Relaxed structures: Co2MnGa

In Co2MnGa, every Ga atom was replaced by Si or Sb. Each began in the structure of Co2MnGa, and the atoms and the lattice relaxed within its symmetry.

Co2MnSb (Fm-3m), spin-polarized, relaxed in LDA (our DFT code):
{"group": "Fm-3m", "cell": {"a": 5.853}, "sites": [["Co", "8c", 0.25, 0.25, 0.25], ["Mn", "4b", 0, 0, 0.5], ["Sb", "4a", 0, 0, 0]]}

Co2MnSi (Fm-3m), held on the lattice of Co2MnGa, spin-polarized, relaxed in PBEsol (VASP):
{"group": "Fm-3m", "cell": {"a": 5.633}, "sites": [["Co", "8c", 0.25, 0.25, 0.25], ["Mn", "4b", 0, 0, 0.5], ["Si", "4a", 0, 0, 0]]}

Co2MnSi (Fm-3m), held on the lattice of Co2MnGa, spin-polarized, relaxed in LDA (our DFT code):
{"group": "Fm-3m", "cell": {"a": 5.571}, "sites": [["Co", "8c", 0.25, 0.25, 0.25], ["Mn", "4b", 0, 0, 0.5], ["Si", "4a", 0, 0, 0]]}

Co2MnSi (Fm-3m), held on the lattice of Co2MnGa, spin-polarized, relaxed in r2SCAN (our DFT code):
{"group": "Fm-3m", "cell": {"a": 5.677}, "sites": [["Co", "8c", 0.25, 0.25, 0.25], ["Mn", "4b", 0, 0, 0.5], ["Si", "4a", 0, 0, 0]]}
